Computed properties of Ti2Cr2AlN3 (P63mc)

The starting structure is that of Ti4AlN3 (P6_3/mmc), with half of the Ti replaced by Cr in one ordered arrangement.

Structure relaxed by PBE in the program VASP. Relaxed separately: the machine-learned potential MACE-MPA-0.

Computing times, on virtual CPUs of a shared server
Method | k-points | One run
PBE (VASP) | 13×13×2 | 3.8 min on 12 CPUs
MACE-MPA-0 | n/a | under 1 s on 1 CPU
One run is the wall time to compute the 16-atom cell from scratch, at fixed geometry with those k-points, plus any analysis of its bands, orbitals and charges, which differs between methods.

The density of states is a broadened average over interpolated bands, and can be 20% or more from the value at the Fermi level itself. Bulk Ti2Cr2AlN3 was computed with parallel spins. At its relaxed geometry under PBE, the lower of two antiparallel starts ends within 15 meV per magnetic atom, so the true order is left open.

The crystal is hexagonal (P63mc). Its primitive cell in POSCAR format:
Ti2Cr2AlN3
1.0
-1.4925 -2.5851 0
2.985 0 0
0 0 22.5281
N Al Ti Cr
6 2 4 4
Direct
0.6667 0.3333 0.1093
0.3333 0.6667 0.6093
0 0 0.4992
0.6667 0.3333 0.3961
0.3333 0.6667 0.8961
0 0 0.9992
0.6667 0.3333 0.7466
0.3333 0.6667 0.2466
0.6667 0.3333 0.5541
0 0 0.8468
0 0 0.3468
0.3333 0.6667 0.0541
0.3333 0.6667 0.447
0 0 0.6509
0 0 0.1509
0.6667 0.3333 0.947

Formation energy (eV/atom): PBE gives −0.928, MACE-MPA-0 gives −0.942
Spin moment per atom (μB): PBE gives 0.48
Volume per atom (Å³): PBE gives 10.86, MACE-MPA-0 gives 10.42
Bulk modulus (GPa): MACE-MPA-0 gives 191
Density of states within 0.4 eV of E_F (states/eV per atom): PBE gives 0.47

It has no band gap in PBE, and the states at the Fermi level are mainly Cr d and Ti d.

At 0 K, MACE-MPA-0 finds no imaginary vibration in a supercell of 64 atoms.